Computed properties of Ag4Cu5 (P-1)

The starting structure is a calculated one from the Open Quantum Materials Database.

Method
The DFT code relaxed the cell in r2SCAN, with the DFT code's soft PAW datasets, plane waves to 500 eV, Gaussian smearing of 0.1 eV. A copy was also relaxed with PBEsol.

Computing times, on virtual CPUs of a shared Intel Xeon server
Method | k-points | One run
r2SCAN | 7×7×6 | 2.9 min on 2 CPUs
PBEsol | 7×7×6 | 1.8 min on 2 CPUs
r2SCAN+rVV10 | 7×7×6 | 1.8 min on 2 CPUs
HSE06 | 7×7×6 | 78 s on 16 CPUs
One run is the wall time to compute the 9-atom cell from scratch, at fixed geometry with those k-points, plus any analysis of its bands, orbitals and charges, which differs between methods.

The density of states is a broadened average over interpolated bands, and can be 20% or more from the value at the Fermi level itself.

Structure
The crystal is triclinic (P-1). Its primitive cell in JSON:
{"lattice_angstrom": [[4.6182, 0.0206, 0.0152], [0.8757, 4.6442, 0.0019], [1.4992, 0.3581, 5.9494]], "species": ["Cu", "Cu", "Cu", "Cu", "Cu", "Ag", "Ag", "Ag", "Ag"], "fractional": [[0.0, 0.0, 0.0], [0.2183, 0.4342, 0.0987], [0.7817, 0.5658, 0.9013], [0.4383, 0.893, 0.1943], [0.5617, 0.107, 0.8057], [0.1041, 0.2194, 0.5709], [0.8959, 0.7806, 0.4291], [0.3462, 0.6621, 0.6868], [0.6538, 0.3379, 0.3132]]}

Properties
Property | r2SCAN | PBEsol
Formation energy (eV/atom) | 0.111 | 0.096
Volume per atom (Å³) | 14.15 | 13.81
Bulk modulus (GPa) | n/a | 139
Density of states at E_F (states/eV per atom) | 0.27 | 0.28
Highest phonon at Γ (cm⁻¹) | n/a | 212

It has no band gap in r2SCAN. It has none in HSE06 either. The machine-learned potential MACE-MPA-0 has no result, as it relaxes the parent to another structure. The force field EAM has no result, as it relaxes the parent to another structure.

Stability
At 0 K, PBEsol finds no imaginary vibration at the zone centre. In r2SCAN it is unstable against its elements.